Relaxed structures: Mg2Si

A uniaxial stress strained Mg2Si along [110]. Positive strain is tensile. The atoms and the rest of the lattice relaxed, so that the only stress is the imposed one.

Mg2Si (Fm-3m), -0.75% uniaxial strain along [110], relaxed in PBEsol (Quantum ESPRESSO):
{"group": "Immm", "cell": {"a": 4.436, "b": 4.476, "c": 6.329}, "sites": [["Mg", "4j", 0, 0.5, 0.2496], ["Si", "2a", 0, 0, 0]]}

Mg2Si (Fm-3m), -0.75% uniaxial strain along [110], relaxed in PBE (GPAW):
{"group": "Immm", "cell": {"a": 4.464, "b": 4.504, "c": 6.369}, "sites": [["Mg", "4j", 0, 0.5, 0.2496], ["Si", "2a", 0, 0, 0]]}

Mg2Si (Fm-3m), -0.75% uniaxial strain along [110], relaxed in r2SCAN (VASP):
{"group": "Immm", "cell": {"a": 4.441, "b": 4.48, "c": 6.335}, "sites": [["Mg", "4j", 0, 0.5, 0.2496], ["Si", "2a", 0, 0, 0]]}

Mg2Si (Fm-3m), -1.5% uniaxial strain along [110], relaxed in PBEsol (Quantum ESPRESSO):
{"group": "Immm", "cell": {"a": 4.402, "b": 4.482, "c": 6.338}, "sites": [["Mg", "4j", 0, 0.5, 0.249], ["Si", "2a", 0, 0, 0]]}

Mg2Si (Fm-3m), -1.5% uniaxial strain along [110], relaxed in PBE (GPAW):
{"group": "Immm", "cell": {"a": 4.43, "b": 4.51, "c": 6.377}, "sites": [["Mg", "4j", 0, 0.5, 0.2492], ["Si", "2a", 0, 0, 0]]}

Mg2Si (Fm-3m), -1.5% uniaxial strain along [110], relaxed in r2SCAN (VASP):
{"group": "Immm", "cell": {"a": 4.407, "b": 4.486, "c": 6.343}, "sites": [["Mg", "4j", 0, 0.5, 0.2492], ["Si", "2a", 0, 0, 0]]}

Mg2Si (Fm-3m), -2.25% uniaxial strain along [110], relaxed in PBEsol (Quantum ESPRESSO):
{"group": "Immm", "cell": {"a": 4.369, "b": 4.49, "c": 6.347}, "sites": [["Mg", "4j", 0, 0.5, 0.2485], ["Si", "2a", 0, 0, 0]]}

Mg2Si (Fm-3m), -2.25% uniaxial strain along [110], relaxed in PBE (GPAW):
{"group": "Immm", "cell": {"a": 4.397, "b": 4.517, "c": 6.386}, "sites": [["Mg", "4j", 0, 0.5, 0.2486], ["Si", "2a", 0, 0, 0]]}

Mg2Si (Fm-3m), -2.25% uniaxial strain along [110], relaxed in r2SCAN (VASP):
{"group": "Immm", "cell": {"a": 4.374, "b": 4.492, "c": 6.352}, "sites": [["Mg", "4j", 0, 0.5, 0.2488], ["Si", "2a", 0, 0, 0]]}

Mg2Si (Fm-3m), -2.25% uniaxial strain along [110], other dimensions held, relaxed in PBEsol (Quantum ESPRESSO):
{"group": "Immm", "cell": {"a": 4.369, "b": 4.469, "c": 6.321}, "sites": [["Mg", "4j", 0, 0.5, 0.2487], ["Si", "2a", 0, 0, 0]]}

Mg2Si (Fm-3m), -2.25% uniaxial strain along [110], other dimensions held, relaxed in PBE (GPAW):
{"group": "Immm", "cell": {"a": 4.397, "b": 4.498, "c": 6.361}, "sites": [["Mg", "4j", 0, 0.5, 0.2488], ["Si", "2a", 0, 0, 0]]}

Mg2Si (Fm-3m), -2.25% uniaxial strain along [110], other dimensions held, relaxed in r2SCAN (VASP):
{"group": "Immm", "cell": {"a": 4.374, "b": 4.475, "c": 6.328}, "sites": [["Mg", "4j", 0, 0.5, 0.2489], ["Si", "2a", 0, 0, 0]]}
